Relaxed structures: HfZrTi2N4

In HfZrTi2N4, every Hf atom was replaced by V or Ta. Each began in the structure of HfZrTi2N4, and the atoms and the lattice relaxed within its symmetry.

VZrTi2N4 (C2/m), spin-polarized, relaxed in PBEsol:
{"group": "C2/m", "cell": {"a": 10.016, "b": 3.017, "c": 5.259, "beta": 99.8}, "sites": [["N", "4i", 0.1267, 0.5, 0.8841], ["N", "4i", 0.1329, 0, 0.3678], ["Ti", "4i", 0.2444, 0.5, 0.2366], ["V", "2a", 0, 0, 0], ["Zr", "2d", 0, 0.5, 0.5]]}

TaZrTi2N4 (C2/m), relaxed in PBEsol:
{"group": "C2/m", "cell": {"a": 10.171, "b": 3.065, "c": 5.328, "beta": 100.1}, "sites": [["N", "4i", 0.1297, 0.5, 0.8822], ["N", "4i", 0.1333, 0, 0.3713], ["Ta", "2a", 0, 0, 0], ["Ti", "4i", 0.2484, 0.5, 0.2442], ["Zr", "2d", 0, 0.5, 0.5]]}

TaZrTi2N4 (C2/m), held on the lattice of HfZrTi2N4, relaxed in r2SCAN:
{"group": "C2/m", "cell": {"a": 10.27, "b": 3.126, "c": 5.416, "beta": 100.15}, "sites": [["N", "4i", 0.1285, 0.5, 0.8814], ["N", "4i", 0.1322, 0, 0.3709], ["Ta", "2a", 0, 0, 0], ["Ti", "4i", 0.2461, 0.5, 0.2411], ["Zr", "2d", 0, 0.5, 0.5]]}

TaZrTi2N4 (C2/m), held on the lattice of HfZrTi2N4, relaxed in PBEsol:
{"group": "C2/m", "cell": {"a": 10.213, "b": 3.103, "c": 5.374, "beta": 100.12}, "sites": [["N", "4i", 0.1289, 0.5, 0.8822], ["N", "4i", 0.1327, 0, 0.3709], ["Ta", "2a", 0, 0, 0], ["Ti", "4i", 0.2477, 0.5, 0.243], ["Zr", "2d", 0, 0.5, 0.5]]}
